Relaxed structures: Mo2Se3Te

Biaxial strain was applied to Mo2Se3Te in the (0001) plane. Positive strain is tensile. The atoms and the rest of the lattice relaxed, so that the only stress is the imposed one.

Mo2Se3Te (P3m1), -1% biaxial strain in the (0001) plane, relaxed in PBE+D3(BJ) (VASP):
{"group": "P3m1", "cell": {"a": 3.298, "c": 13.017}, "sites": [["Mo", "1a", 0, 0, 0.2427], ["Mo", "1c", "2/3", "1/3", 0.7573], ["Se", "1a", 0, 0, 0.8843], ["Se", "1c", "2/3", "1/3", 0.1144], ["Se", "1c", "2/3", "1/3", 0.3708], ["Te", "1a", 0, 0, 0.6103]]}

Mo2Se3Te (P3m1), -0.5% biaxial strain in the (0001) plane, relaxed in PBE+D3(BJ) (VASP):
{"group": "P3m1", "cell": {"a": 3.315, "c": 12.989}, "sites": [["Mo", "1a", 0, 0, 0.2427], ["Mo", "1c", "2/3", "1/3", 0.7573], ["Se", "1a", 0, 0, 0.8841], ["Se", "1c", "2/3", "1/3", 0.1145], ["Se", "1c", "2/3", "1/3", 0.3706], ["Te", "1a", 0, 0, 0.6105]]}

Mo2Se3Te (P3m1), +0.5% biaxial strain in the (0001) plane, relaxed in PBE+D3(BJ) (VASP):
{"group": "P3m1", "cell": {"a": 3.348, "c": 12.935}, "sites": [["Mo", "1a", 0, 0, 0.2427], ["Mo", "1c", "2/3", "1/3", 0.7573], ["Se", "1a", 0, 0, 0.8837], ["Se", "1c", "2/3", "1/3", 0.1149], ["Se", "1c", "2/3", "1/3", 0.3702], ["Te", "1a", 0, 0, 0.611]]}

Mo2Se3Te (P3m1), +1% biaxial strain in the (0001) plane, relaxed in PBE+D3(BJ) (VASP):
{"group": "P3m1", "cell": {"a": 3.365, "c": 12.908}, "sites": [["Mo", "1a", 0, 0, 0.2427], ["Mo", "1c", "2/3", "1/3", 0.7573], ["Se", "1a", 0, 0, 0.8835], ["Se", "1c", "2/3", "1/3", 0.115], ["Se", "1c", "2/3", "1/3", 0.3701], ["Te", "1a", 0, 0, 0.6112]]}

Mo2Se3Te (P3m1), +1% biaxial strain in the (0001) plane, other dimensions held, relaxed in PBE+D3(BJ) (VASP):
{"group": "P3m1", "cell": {"a": 3.365, "c": 12.961}, "sites": [["Mo", "1a", 0, 0, 0.2427], ["Mo", "1c", "2/3", "1/3", 0.7572], ["Se", "1a", 0, 0, 0.883], ["Se", "1c", "2/3", "1/3", 0.1155], ["Se", "1c", "2/3", "1/3", 0.3696], ["Te", "1a", 0, 0, 0.6117]]}
